Relaxed structures: KScHf2O6

In KScHf2O6, every K atom was replaced by Na, Rb or Cs. Each began in the structure of KScHf2O6, and the atoms and the lattice relaxed within its symmetry.

NaScHf2O6 (Amm2), unstable to distortion according to a learned potential, relaxed in PBE (VASP):
{"group": "Amm2", "cell": {"a": 8.162, "b": 5.643, "c": 6.006}, "sites": [["Hf", "4c", 0.2479, 0, 0.4985], ["Na", "2a", 0, 0, 0.0702], ["O", "2a", 0, 0, 0.4767], ["O", "2b", 0.5, 0, 0.456], ["O", "8f", 0.284, 0.2272, 0.2077], ["Sc", "2b", 0.5, 0, 0.1291]]}

RbScHf2O6 (Amm2), unstable to distortion according to a learned potential, relaxed in PBE (VASP):
{"group": "Amm2", "cell": {"a": 8.209, "b": 5.74, "c": 6.02}, "sites": [["Hf", "4c", 0.2503, 0, 0.5036], ["O", "2a", 0, 0, 0.4961], ["O", "2b", 0.5, 0, 0.4614], ["O", "8f", 0.2878, 0.2298, 0.2151], ["Rb", "2a", 0, 0, 0.9991], ["Sc", "2b", 0.5, 0, 0.1357]]}

CsScHf2O6 (Amm2), unstable to distortion according to a learned potential, relaxed in PBE (VASP):
{"group": "Amm2", "cell": {"a": 8.221, "b": 5.803, "c": 6.09}, "sites": [["Cs", "2a", 0, 0, 0.9935], ["Hf", "4c", 0.2524, 0, 0.5065], ["O", "2a", 0, 0, 0.4943], ["O", "2b", 0.5, 0, 0.4603], ["O", "8f", 0.2912, 0.2312, 0.2152], ["Sc", "2b", 0.5, 0, 0.1381]]}

RbScHf2O6 (Amm2), held on the lattice of KScHf2O6, relaxed in r2SCAN (VASP):
{"group": "Amm2", "cell": {"a": 8.136, "b": 5.659, "c": 5.92}, "sites": [["Hf", "4c", 0.2499, 0, 0.5026], ["O", "2a", 0, 0, 0.4952], ["O", "2b", 0.5, 0, 0.4629], ["O", "8f", 0.2877, 0.2302, 0.2175], ["Rb", "2a", 0, 0, 0.9966], ["Sc", "2b", 0.5, 0, 0.1299]]}

RbScHf2O6 (Amm2), held on the lattice of KScHf2O6, relaxed in PBE (VASP):
{"group": "Amm2", "cell": {"a": 8.2, "b": 5.704, "c": 5.986}, "sites": [["Hf", "4c", 0.25, 0, 0.5028], ["O", "2a", 0, 0, 0.4959], ["O", "2b", 0.5, 0, 0.4622], ["O", "8f", 0.2879, 0.2298, 0.2159], ["Rb", "2a", 0, 0, 0.9982], ["Sc", "2b", 0.5, 0, 0.1342]]}
